Relaxed structures: Ga2Al2P3Sb

In Ga2Al2P3Sb, one Sb atom in 4 was replaced by As, Sn or Te. All runs used one cell of 32 atoms, in which the atoms and the lattice relaxed.

As substituting for Sb in Ga2Al2P3Sb (Amm2), 1 in 4, relaxed in r2SCAN (VASP):
{"group": "Imm2", "cell": {"a": 7.942, "b": 15.848, "c": 11.198}, "sites": [["Al", "4c", 0.2339, 0.5, 0.7425], ["Al", "4c", 0.2463, 0, 0.7506], ["Al", "8e", 0.2336, 0.2517, 0.7419], ["As", "2b", 0, 0.5, 0.3728], ["Ga", "4d", 0, 0.1241, 0.5191], ["Ga", "4d", 0, 0.1245, 0.999], ["Ga", "4d", 0, 0.3749, 0.0001], ["Ga", "4d", 0, 0.3805, 0.5041], ["P", "2a", 0, 0, 0.8747], ["P", "2b", 0, 0.5, 0.8754], ["P", "4d", 0, 0.2503, 0.875], ["P", "8e", 0.247, 0.3763, 0.6219], ["P", "8e", 0.2471, 0.3757, 0.1294], ["Sb", "2a", 0, 0, 0.3749], ["Sb", "4d", 0, 0.2485, 0.3742]]}

As substituting for Sb in Ga2Al2P3Sb (Amm2), 1 in 4, relaxed in PBEsol (VASP):
{"group": "Imm2", "cell": {"a": 7.927, "b": 15.825, "c": 11.178}, "sites": [["Al", "4c", 0.2335, 0.5, 0.7424], ["Al", "4c", 0.246, 0, 0.7505], ["Al", "8e", 0.2332, 0.2518, 0.7418], ["As", "2b", 0, 0.5, 0.3728], ["Ga", "4d", 0, 0.124, 0.5196], ["Ga", "4d", 0, 0.1245, 0.9992], ["Ga", "4d", 0, 0.3749, 0.0001], ["Ga", "4d", 0, 0.3804, 0.504], ["P", "2a", 0, 0, 0.8753], ["P", "2b", 0, 0.5, 0.8762], ["P", "4d", 0, 0.2502, 0.8758], ["P", "8e", 0.2466, 0.3757, 0.1291], ["P", "8e", 0.2471, 0.3763, 0.6214], ["Sb", "2a", 0, 0, 0.3749], ["Sb", "4d", 0, 0.2482, 0.3742]]}

Sn substituting for Sb in Ga2Al2P3Sb (Amm2), 1 in 4, spin-polarized, relaxed in r2SCAN (VASP):
{"group": "Imm2", "cell": {"a": 8.026, "b": 15.68, "c": 11.385}, "sites": [["Al", "4c", 0.233, 0, 0.7432], ["Al", "4c", 0.235, 0.5, 0.7452], ["Al", "8e", 0.2336, 0.2487, 0.7436], ["Ga", "4d", 0, 0.1242, 0.999], ["Ga", "4d", 0, 0.1284, 0.5132], ["Ga", "4d", 0, 0.3747, 0.9994], ["Ga", "4d", 0, 0.3818, 0.5216], ["P", "2a", 0, 0, 0.8736], ["P", "2b", 0, 0.5, 0.8746], ["P", "4d", 0, 0.2496, 0.8744], ["P", "8e", 0.2478, 0.1253, 0.6227], ["P", "8e", 0.2479, 0.1252, 0.1275], ["Sb", "2a", 0, 0, 0.374], ["Sb", "4d", 0, 0.2568, 0.3726], ["Sn", "2b", 0, 0.5, 0.3655]]}

Sn substituting for Sb in Ga2Al2P3Sb (Amm2), 1 in 4, spin-polarized, relaxed in PBEsol (VASP):
{"group": "Imm2", "cell": {"a": 8.012, "b": 15.627, "c": 11.371}, "sites": [["Al", "4c", 0.2323, 0, 0.743], ["Al", "4c", 0.2349, 0.5, 0.7453], ["Al", "8e", 0.2333, 0.2485, 0.7437], ["Ga", "4d", 0, 0.1242, 0.9992], ["Ga", "4d", 0, 0.1289, 0.513], ["Ga", "4d", 0, 0.3747, 0.9997], ["Ga", "4d", 0, 0.3826, 0.5224], ["P", "2a", 0, 0, 0.8744], ["P", "2b", 0, 0.5, 0.8752], ["P", "4d", 0, 0.2496, 0.8751], ["P", "8e", 0.2471, 0.1253, 0.1271], ["P", "8e", 0.2481, 0.1252, 0.622], ["Sb", "2a", 0, 0, 0.3741], ["Sb", "4d", 0, 0.2578, 0.3726], ["Sn", "2b", 0, 0.5, 0.3646]]}

Te substituting for Sb in Ga2Al2P3Sb (Amm2), 1 in 4, relaxed in r2SCAN (VASP):
{"group": "Imm2", "cell": {"a": 8.06, "b": 15.858, "c": 11.233}, "sites": [["Al", "4c", 0.2248, 0, 0.7394], ["Al", "4c", 0.2309, 0.5, 0.7441], ["Al", "8e", 0.23, 0.2505, 0.7431], ["Ga", "4d", 0, 0.1243, 0.5161], ["Ga", "4d", 0, 0.1257, 0.001], ["Ga", "4d", 0, 0.3695, 0.5182], ["Ga", "4d", 0, 0.3752, 0.0009], ["P", "2a", 0, 0, 0.8759], ["P", "2b", 0, 0.5, 0.8756], ["P", "4d", 0, 0.2504, 0.8753], ["P", "8e", 0.2488, 0.3758, 0.6246], ["P", "8e", 0.2499, 0.1253, 0.626], ["Sb", "2a", 0, 0, 0.3717], ["Sb", "4d", 0, 0.2485, 0.3701], ["Te", "2b", 0, 0.5, 0.3719]]}

Te substituting for Sb in Ga2Al2P3Sb (Amm2), 1 in 4, relaxed in PBEsol (VASP):
{"group": "Imm2", "cell": {"a": 8.033, "b": 15.831, "c": 11.211}, "sites": [["Al", "4c", 0.2238, 0, 0.7392], ["Al", "4c", 0.2302, 0.5, 0.744], ["Al", "8e", 0.229, 0.2507, 0.7428], ["Ga", "4d", 0, 0.1242, 0.5163], ["Ga", "4d", 0, 0.1257, 0.0013], ["Ga", "4d", 0, 0.3695, 0.5175], ["Ga", "4d", 0, 0.3752, 0.0012], ["P", "2a", 0, 0, 0.8775], ["P", "2b", 0, 0.5, 0.877], ["P", "4d", 0, 0.2504, 0.8767], ["P", "8e", 0.2492, 0.3759, 0.6242], ["P", "8e", 0.2494, 0.3745, 0.1257], ["Sb", "2a", 0, 0, 0.3715], ["Sb", "4d", 0, 0.2481, 0.3695], ["Te", "2b", 0, 0.5, 0.3716]]}
